Relaxed structures: WS2

The amount of As in WS2 was varied, by putting it in place of one S atom in cells of 24 and 6 atoms. In each cell the atoms and the lattice relaxed.

As substituting for S in WS2 (P63/mmc), 6.25% As, relaxed in PBE+D3(BJ) (VASP):
{"group": "P3m1", "cell": {"a": 6.34, "c": 11.999}, "sites": [["As", "1a", 0, 0, 0.6051], ["S", "1a", 0, 0, 0.879], ["S", "1c", "2/3", "1/3", 0.1205], ["S", "1c", "2/3", "1/3", 0.3816], ["S", "3d", 0.0005, 0.5003, 0.6206], ["S", "3d", 0.1661, 0.3323, 0.3815], ["S", "3d", 0.1669, 0.3337, 0.1201], ["S", "3d", 0.5013, 0.0027, 0.8808], ["W", "1a", 0, 0, 0.2506], ["W", "1c", "2/3", "1/3", 0.7498], ["W", "3d", 0.0001, 0.5001, 0.2511], ["W", "3d", 0.1673, 0.3347, 0.7504]]}

As substituting for S in WS2 (P63/mmc), 25% As, relaxed in PBE+D3(BJ) (VASP):
6
Lattice="3.1164 0 0 -1.5582 2.6989 0 0 0 12.6059" pbc="T T T"
S 1.558 0.9 1.519
W 0 1.799 3.108
S 1.558 0.9 4.698
As 0 1.799 7.661
W 1.558 0.9 9.634
S 0 1.799 11.197
